Relaxed structures: AuInAsI

In AuInAsI, every I atom was replaced by Cl or Br. Each began in the structure of AuInAsI, and the atoms and the lattice relaxed within its symmetry.

AuInAsBr (P3m1), held on the lattice of AuInAsI, relaxed in PBE+D3(BJ) (Quantum ESPRESSO):
{"group": "P3m1", "cell": {"a": 4.246, "c": 7.503}, "sites": [["As", "1a", 0, 0, 0.9232], ["Au", "1c", "2/3", "1/3", 0.9018], ["Br", "1c", "2/3", "1/3", 0.3593], ["In", "1a", 0, 0, 0.5675]]}
